Relaxed structures: In3Al

In In3Al, every In atom was replaced by Sn or Pb. Each began in the structure of In3Al, and the atoms and the lattice relaxed within its symmetry.

In3Al (P-6m2), unstable to distortion according to a learned potential, relaxed in PBE (Quantum ESPRESSO):
{"group": "P-6m2", "cell": {"a": 3.283, "c": 10.641}, "sites": [["Al", "1f", "2/3", "1/3", 0.5], ["In", "1e", "2/3", "1/3", 0], ["In", "2h", "1/3", "2/3", 0.2706]]}

Pb3Al (P-6m2), held on the lattice of In3Al, relaxed in PBE (Quantum ESPRESSO):
{"group": "P-6m2", "cell": {"a": 3.283, "c": 10.642}, "sites": [["Al", "1f", "2/3", "1/3", 0.5], ["Pb", "1e", "2/3", "1/3", 0], ["Pb", "2h", "1/3", "2/3", 0.2717]]}
